Relaxed structures: SrAg3Al2

The amount of La in SrAg3Al2 was varied, by putting it in place of one Sr atom in cells of 36 and 24 atoms. In each cell the atoms and the lattice relaxed.

La substituting for Sr in SrAg3Al2 (P6/mmm), 16.7% La, relaxed in r2SCAN:
{"group": "R-3m", "cell": {"a": 10.037, "c": 25.469}, "sites": [["Ag", "18h", 0.0001, 0.5, 0.9181], ["Ag", "18h", 0.0027, 0.5014, 0.7506], ["Ag", "18h", 0.0029, 0.5014, 0.5826], ["Al", "18f", 0, 0.3274, 0], ["Al", "18g", 0, 0.3311, 0.5], ["La", "3a", 0, 0, 0], ["Sr", "3b", 0, 0, 0.5], ["Sr", "6c", 0, 0, 0.1681], ["Sr", "6c", 0, 0, 0.3336]]}

La substituting for Sr in SrAg3Al2 (P6/mmm), 16.7% La, relaxed in PBEsol:
{"group": "R-3m", "cell": {"a": 9.947, "c": 25.254}, "sites": [["Ag", "18h", 0, 0.5, 0.0822], ["Ag", "18h", 0.0029, 0.5014, 0.7504], ["Ag", "18h", 0.003, 0.5015, 0.5827], ["Al", "18f", 0, 0.3286, 0], ["Al", "18g", 0, 0.3314, 0.5], ["La", "3a", 0, 0, 0], ["Sr", "3b", 0, 0, 0.5], ["Sr", "6c", 0, 0, 0.168], ["Sr", "6c", 0, 0, 0.3336]]}

La substituting for Sr in SrAg3Al2 (P6/mmm), 16.7% La, relaxed in HSE06:
{"group": "R-3m", "cell": {"a": 10.077, "c": 25.681}, "sites": [["Ag", "18h", 0, 0.5, 0.9184], ["Ag", "18h", 0.003, 0.5015, 0.7507], ["Ag", "18h", 0.0035, 0.5017, 0.5826], ["Al", "18f", 0, 0.3258, 0], ["Al", "18g", 0, 0.3308, 0.5], ["La", "3a", 0, 0, 0], ["Sr", "3b", 0, 0, 0.5], ["Sr", "6c", 0, 0, 0.1682], ["Sr", "6c", 0, 0, 0.3336]]}

La substituting for Sr in SrAg3Al2 (P6/mmm), 25% La, relaxed in r2SCAN:
{"group": "Fmmm", "cell": {"a": 8.48, "b": 11.587, "c": 20.09}, "sites": [["Ag", "8d", 0.25, 0, 0.25], ["Ag", "8e", 0.25, 0.25, 0], ["Ag", "32p", 0.2475, 0.1246, 0.376], ["Al", "8i", 0, 0, 0.1639], ["Al", "8i", 0, 0, 0.3325], ["Al", "16m", 0, 0.2457, 0.0828], ["La", "4a", 0, 0, 0], ["Sr", "4b", 0, 0, 0.5], ["Sr", "8c", 0, 0.25, 0.25]]}

La substituting for Sr in SrAg3Al2 (P6/mmm), 25% La, relaxed in PBEsol:
{"group": "Fmmm", "cell": {"a": 8.421, "b": 11.473, "c": 19.889}, "sites": [["Ag", "8d", 0.25, 0, 0.25], ["Ag", "8e", 0.25, 0.25, 0], ["Ag", "32p", 0.2481, 0.1245, 0.376], ["Al", "8i", 0, 0, 0.1644], ["Al", "8i", 0, 0, 0.3327], ["Al", "16m", 0, 0.2465, 0.0828], ["La", "4a", 0, 0, 0], ["Sr", "4b", 0, 0, 0.5], ["Sr", "8c", 0, 0.25, 0.25]]}

La substituting for Sr in SrAg3Al2 (P6/mmm), 25% La, relaxed in HSE06:
{"group": "Fmmm", "cell": {"a": 8.518, "b": 11.665, "c": 20.211}, "sites": [["Ag", "8d", 0.25, 0, 0.25], ["Ag", "8e", 0.25, 0.25, 0], ["Ag", "32p", 0.2466, 0.1245, 0.3761], ["Al", "8i", 0, 0, 0.1629], ["Al", "8i", 0, 0, 0.3318], ["Al", "16m", 0, 0.2436, 0.0827], ["La", "4a", 0, 0, 0], ["Sr", "4b", 0, 0, 0.5], ["Sr", "8c", 0, 0.25, 0.25]]}
